InYAl4N6 (Cm)

This crystal was modelled from InGaAl4N6 (Cm; itself made from AlN by substitution) by replacing Ga by Y.

VASP relaxed the cell in PBEsol, with PBE PAW potentials (N, Al, Y_sv, In_d), a 520 eV cutoff, Gaussian smearing of 0.02 eV. That geometry also served for the hybrid HSE06@PBE (GPAW). A copy was also relaxed with the machine-learned potential MACE-MPA-0.

Computing times, on virtual CPUs of a shared server
Method | k-points | One run
PBEsol (VASP) | 9×9×4 | not given
r2SCAN (VASP) | 9×9×4 | not given
HSE06@PBE (GPAW) | 5×5×2 | 7.2 min on 8 CPUs
MACE-MPA-0 | n/a | under 1 s on 1 CPU
One run is the wall time to compute the 12-atom cell from scratch, at fixed geometry with those k-points, plus any analysis of its bands, orbitals and charges, which differs between methods.

data_InYAl4N6
_symmetry_space_group_name_H-M 'Cm'
_symmetry_Int_Tables_number 8
_cell_length_a 11.764
_cell_length_b 3.268
_cell_length_c 7.863
_cell_angle_alpha 90
_cell_angle_beta 102.86
_cell_angle_gamma 90
loop_
_atom_site_label
_atom_site_fract_x
_atom_site_fract_y
_atom_site_fract_z
N1 0.2619 0 0.4046
N2 0.981 0 0.3518
N3 0.9214 0 0.7078
N4 0.6398 0 0.6462
N5 0.5996 0 0.1092
N6 0.3309 0 0.0511
Al1 0.3937 0 0.2907
Al2 0.7727 0 0.5391
Al3 0.0508 0 0.5905
Al4 0.1114 0 0.2406
Y1 0.7245 0 0.9394
In1 0.4523 0 0.889

At 0 K, MACE-MPA-0 finds no imaginary vibration in a supercell of 24 atoms.

Property | Method and value
Band gap (eV) | PBEsol gives 2.15, HSE06@PBE gives 3.34
Formation energy (eV/atom) | PBEsol gives −1.170, MACE-MPA-0 gives −1.108
Volume per atom (Å³) | PBEsol gives 12.28, MACE-MPA-0 gives 12.61
Bulk modulus (GPa) | MACE-MPA-0 gives 152
Harmonic-mean electron mass (m_e) | PBEsol gives 0.260

In PBEsol the gap is indirect; the valence edge is mainly N p.